V8Mo (I4/mmm)

The starting structure is a calculated one from the Alexandria database (agm003300266).

Our DFT code relaxed the cell in r2SCAN, with our DFT code's soft PAW datasets, plane waves to 500 eV, Gaussian smearing of 0.1 eV. That geometry also served for the hybrid HSE06 (our DFT code). A copy was also relaxed with PBEsol (our DFT code) and the machine-learned potential PET-MAD-S 1.6.

Computing times, on virtual CPUs of a shared AMD EPYC server
Method | k-points | One run
r2SCAN (our DFT code) | 12×12×12 | 1.7 min on 1 CPU
r2SCAN (VASP) | 12×12×12 | not given
PBEsol (our DFT code) | 12×12×12 | 63 s on 1 CPU
r2SCAN+SOC (our DFT code) | 12×12×12 | 1.8 min on 4 CPUs
HSE06 (our DFT code) | 11×11×11 | 2.2 min on 16 CPUs
PET-MAD-S 1.6 | n/a | under 1 s on 1 CPU
One run is the wall time to compute the 9-atom cell from scratch, at fixed geometry with those k-points, plus any analysis of its bands, orbitals and charges, which differs between methods.

HSE06 tends to make a metal's bands too wide and its moments too large, so a GGA is often nearer to measurement. The density of states is a broadened average over interpolated bands, and can be 20% or more from the value at the Fermi level itself.

The crystal is tetragonal (I4/mmm). Its primitive cell in extended XYZ format, in Å:
9
Lattice="0 0 -2.992 4.5051 -4.5051 -1.496 -4.5051 -4.5051 1.496" pbc="T T T"
V -1.515 -1.515 -1.496
V -2.99 -2.99 0
V 1.515 -1.515 -1.496
V 2.99 -2.99 -2.992
V -1.461 -4.505 -1.496
V 1.461 -4.505 -1.496
V 0 -5.966 0
V 0 -3.044 0
Mo 0 0 0

At 0 K, PBEsol finds no imaginary vibration at the zone centre.

Property | r2SCAN | HSE06 | PBEsol | PET-MAD-S 1.6
Formation energy (eV/atom) | −0.036 | n/a | −0.036 | −0.047
Volume per atom (Å³) | 13.49 | n/a | 13.19 | 13.75
Bulk modulus (GPa) | n/a | n/a | 206 | 140
Density of states at E_F (states/eV per atom) | 1.46 | 1.10 | 1.48 | n/a
Shear modulus (GPa) | n/a | n/a | 45 | 37
Debye temperature from elasticity (K) | n/a | n/a | 361 | 330
Highest phonon at Γ (cm⁻¹) | n/a | n/a | 260 | 263

It has no band gap in r2SCAN, and the states at the Fermi level are mainly V d. It has none in HSE06 either.